Relaxed structures: Ta4Rh5In

Films of Ta4Rh5In with (110) faces were cut to different thicknesses. Each has the bulk's composition, and bare surfaces. The in-plane lattice was held at the bulk's, and all atoms relaxed.

The (110) surface of Ta4Rh5In (P4/mmm), 4.1 Å film, relaxed in r2SCAN:
20
Lattice="18.8777 0 0 0 4.0895 0 0 0 15.0312" pbc="T T F"
Ta 5.623 2.045 6.381
In 9.439 2.045 6.369
Ta 13.254 2.045 6.381
Rh 0 0 6.625
Rh 3.988 0 6.612
Rh 7.119 0 6.551
Rh 11.759 0 6.551
Rh 14.89 0 6.612
Ta 1.913 2.045 6.622
Ta 16.965 2.045 6.622
Ta 1.913 0 8.409
Ta 16.965 0 8.409
Rh 0 2.045 8.406
Rh 3.988 2.045 8.419
Rh 14.89 2.045 8.419
Rh 7.119 2.045 8.48
Rh 11.759 2.045 8.48
Ta 5.623 0 8.65
In 9.439 0 8.662
Ta 13.254 0 8.65

The (110) surface of Ta4Rh5In (P4/mmm), 4.1 Å film, relaxed in PBEsol:
20
Lattice="18.839 0 0 0 4.0624 0 0 0 15.0312" pbc="T T F"
Ta 5.617 2.031 6.386
In 9.419 2.031 6.366
Ta 13.222 2.031 6.386
Rh 0 0 6.637
Rh 3.965 0 6.622
Rh 7.121 0 6.56
Rh 11.718 0 6.56
Rh 14.874 0 6.622
Ta 1.915 2.031 6.617
Ta 16.924 2.031 6.617
Ta 1.915 0 8.414
Ta 16.924 0 8.414
Rh 0 2.031 8.394
Rh 3.965 2.031 8.409
Rh 14.874 2.031 8.409
Rh 7.121 2.031 8.471
Rh 11.718 2.031 8.471
Ta 5.617 0 8.645
Ta 13.222 0 8.645
In 9.419 0 8.666

The (110) surface of Ta4Rh5In (P4/mmm), 6.1 Å film, relaxed in r2SCAN:
30
Lattice="18.8777 0 0 0 4.0895 0 0 0 17.0624" pbc="T T F"
In 9.439 2.045 5.991
Rh 7.468 0 6.548
Rh 11.41 0 6.548
Rh 0 0 6.56
Rh 3.686 0 6.584
Rh 15.191 0 6.584
Ta 2.001 2.045 6.62
Ta 5.9 2.045 6.579
Ta 12.978 2.045 6.579
Ta 16.876 2.045 6.62
Ta 1.823 0 8.531
Ta 5.596 0 8.531
In 9.439 0 8.531
Ta 13.281 0 8.531
Ta 17.055 0 8.531
Rh 0 2.045 8.531
Rh 3.775 2.045 8.531
Rh 7.511 2.045 8.531
Rh 11.367 2.045 8.531
Rh 15.103 2.045 8.531
Ta 2.001 2.045 10.442
Ta 16.876 2.045 10.442
Rh 0 0 10.502
Rh 3.686 0 10.478
Rh 7.468 0 10.514
Rh 11.41 0 10.514
Rh 15.191 0 10.478
Ta 5.9 2.045 10.484
Ta 12.978 2.045 10.484
In 9.439 2.045 11.072

The (110) surface of Ta4Rh5In (P4/mmm), 6.1 Å film, relaxed in PBEsol:
30
Lattice="18.839 0 0 0 4.0624 0 0 0 17.0624" pbc="T T F"
In 9.419 2.031 6.035
Rh 0 0 6.569
Rh 3.722 0 6.597
Rh 7.44 0 6.566
Rh 11.399 0 6.566
Rh 15.117 0 6.597
Ta 1.896 2.031 6.625
Ta 5.844 2.031 6.588
Ta 12.995 2.031 6.588
Ta 16.943 2.031 6.625
Ta 1.877 0 8.531
Ta 5.576 0 8.531
In 9.419 0 8.531
Ta 13.263 0 8.531
Ta 16.962 0 8.531
Rh 0 2.031 8.531
Rh 3.764 2.031 8.531
Rh 7.478 2.031 8.531
Rh 11.361 2.031 8.531
Rh 15.075 2.031 8.531
Ta 1.896 2.031 10.437
Ta 16.943 2.031 10.437
Rh 0 0 10.493
Rh 3.722 0 10.465
Rh 7.44 0 10.497
Rh 11.399 0 10.497
Rh 15.117 0 10.465
Ta 5.844 2.031 10.474
Ta 12.995 2.031 10.474
In 9.419 2.031 11.027
